Trigonal Ba4VO6 from first principles

The starting structure is that of Sr4RhO6 (R-3c), with Rh replaced by V, and Sr replaced by Ba.

VASP relaxed the atoms and the lattice in PBE+U, with PBE PAW potentials (O, V_pv, Ba_sv_GW), a 520 eV cutoff, Gaussian smearing of 0.05 eV, U = 3.25 eV on V d and 3×3×3 k-points along the computed cell's own vectors. r2SCAN was run once at that geometry, with no U, from the same starting spins. The spins are collinear and spin–orbit coupling is left out, so no moment has an orbital part. An atom's moment is the part within a sphere round it, so the atoms' moments needn't add up to the cell's. In a test, such moments on V to Ni lay typically 0.2 to 0.4 μB from measured ordered moments. In a test, a search of spin orders like the one below ended with antiparallel spins for three in four known antiferromagnets, and with parallel ones for seven in eight ferromagnets.

Computing times, on virtual CPUs of a shared server
Method | k-points | Work | Runs | Total CPU time
PBE+U (VASP) | 3×3×3 | 1 cell of 22 atoms, relaxed | 3 | 47 min
r2SCAN (VASP) | 3×3×3 | 1 cell of 22 atoms, fixed geometry | 1 | 30 min
A total includes any relaxation, mostly from another method's geometry, and further runs for band edges, spin states, other properties or references, whose cells and meshes can differ.

The PBE+U formation energy is against the pure elements, each relaxed by the same method but with no U on V. It includes the fitted corrections of Wang et al. (2021) that the Materials Project uses: −0.687 eV for each O and −1.700 eV for each V. In a test on known compounds, such values lay typically 0.05 eV per atom from measured enthalpies, and over 0.18 in one case of ten. It doesn't show whether the crystal is stable against other compounds.

The crystal is trigonal, R-3c (No. 167, hexagonal axes), with a = 10.307 Å, c = 12.638 Å. These and the sites are of the conventional cell, and the computed one has 22 atoms.

Element | Site | Position | Spin moment in PBE+U (μB) | Spin moment in r2SCAN (μB)
O | 36f | 0.1724, 0.1503, 0.0911 | −0.01 | −0.01
V | 6b | 0, 0, 0 | 0.99 | 0.96
Ba | 18e | 0, 0.6323, 1/4 | 0.00 | 0.00
Ba | 6a | 0, 0, 1/4 | 0.00 | 0.00

Net spin moment of the 22-atom cell: PBE+U gives 2.00 μB, r2SCAN gives 1.99 μB
Formation energy: PBE+U gives −2.885 eV/atom
Volume: PBE+U gives 17.62 Å³ per atom

In PBE+U the state given has parallel spins, and a gap at the computed k-points. Its spins started with sizes of 3 μB on V. The crystal was first relaxed from a start with parallel spins, and one other pattern of signs was then tried at that geometry. The first state is the one given. The other had antiparallel spins that cancel, and lay within 1 meV per atom of V of it, above or below. So small a difference leaves the true order open. The relaxation kept the symmetry of the atoms and their starting spins. Any distortions of under 0.02 Å were then averaged out.